Monoclinic TiPtSO3 from first principles

This crystal was built from TiPtO4 (I41md) by replacing 25% of the O by S in an ordered pattern.

Method
r2SCAN: meta-GGA DFT (our DFT code), gave the structure
HSE06: hybrid DFT (our DFT code), at the r2SCAN geometry
SevenNet-0: machine-learned potential, relaxed for itself
HSEsol: hybrid DFT (our DFT code), at the r2SCAN geometry

Computing times, on virtual CPUs of a shared Intel Xeon server
Method | k-points | One run
r2SCAN (our DFT code) | 8×8×8 | 3.5 min on 6 CPUs
r2SCAN (VASP) | 8×8×8 | not given
r2SCAN (our DFT code, second run) | 8×8×8 | 3.5 min on 6 CPUs
HSE06 (our DFT code) | 8×8×8 | 9.3 min on 12 CPUs
HSEsol (our DFT code) | 8×8×8 | 6.8 min on 12 CPUs
SevenNet-0 | n/a | under 1 s on 1 CPU
One run is the wall time to compute the 12-atom cell from scratch, at fixed geometry with those k-points, plus any analysis of its bands, orbitals and charges, which differs between methods.

A machine-learned potential finds that this structure, once disturbed, distorts and gains at least 16 meV per atom. The formation energy's elemental references include the S8 molecule. HSE06 tends to make a metal's bands too wide and its moments too large, so a GGA is often nearer to measurement. HSEsol tends to make a metal's bands too wide and its moments too large, so a GGA is often nearer to measurement. HSEsol is HSE06's screened hybrid on PBEsol in place of PBE. The density of states is a broadened average over interpolated bands, and can be 20% or more from the value at the Fermi level itself.

Structure
The crystal is monoclinic (Cm). Its primitive cell in extended XYZ format, in Å:
12
Lattice="-3.2182 3.824 3.1105 3.2182 -3.7851 3.0714 3.2182 3.7851 -3.0714" pbc="T T T"
S 0 2.205 1.489
S 3.218 1.771 1.413
O 1.233 -0.046 0.09
O 0 5.227 1.55
O 5.203 -0.046 0.09
O 3.218 -1.31 1.528
O 1.203 0.123 2.99
O 2.016 3.909 -0.081
Ti 3.218 3.292 -1.585
Ti 0 3.682 3.208
Pt 0 0.195 4.65
Pt 3.218 0.137 3.057

Properties
Formation energy (eV/atom): r2SCAN gives −1.519, SevenNet-0 gives −1.414
Volume per atom (Å³): r2SCAN gives 12.61, SevenNet-0 gives 12.87
Density of states within 0.4 eV of E_F (states/eV per atom): r2SCAN gives 0.26, HSE06 gives 0.14, HSEsol gives 0.14

It has no band gap in r2SCAN, and the states at the Fermi level are mainly Pt d, S p and Ti d. It has none in HSE06 or HSEsol either.

Stability
At 0 K, SevenNet-0 finds it unstable, with imaginary vibration at the zone centre (down to 66i cm⁻¹).